Relaxed structures: SnS2

In SnS2, every Sn atom was replaced by Ti or Pt. Each began in the structure of SnS2, and the atoms and the lattice relaxed within its symmetry.

TiS2 (P-3m1), held on the lattice of SnS2, relaxed in PBE+D3(BJ) (GPAW):
{"group": "P-3m1", "cell": {"a": 3.664, "c": 5.788}, "sites": [["S", "2d", "1/3", "2/3", 0.2265], ["Ti", "1a", 0, 0, 0]]}
